Relaxed structures: Rb2NaHoF6

In Rb2NaHoF6, one Rb atom in 6 was replaced by Ca or Cs. All runs used one cell of 30 atoms, in which the atoms and the lattice relaxed.

Cs substituting for Rb in Rb2NaHoF6 (I4/m), 1 in 6, spin-polarized, relaxed in PBEsol:
{"group": "I-4", "cell": {"a": 6.245, "c": 26.78}, "sites": [["Cs", "2a", 0, 0, 0], ["F", "4f", 0, 0.5, 0.1694], ["F", "4f", 0, 0.5, 0.5032], ["F", "4f", 0, 0.5, 0.6648], ["F", "8g", 0.2013, 0.2182, 0.2502], ["F", "8g", 0.2105, 0.2257, 0.5831], ["F", "8g", 0.2148, 0.2295, 0.9136], ["Ho", "2c", 0, 0.5, 0.25], ["Ho", "4f", 0, 0.5, 0.5843], ["Na", "2d", 0, 0.5, 0.75], ["Na", "4f", 0, 0.5, 0.0839], ["Rb", "2b", 0, 0, 0.5], ["Rb", "4e", 0, 0, 0.1675], ["Rb", "4e", 0, 0, 0.3339]]}
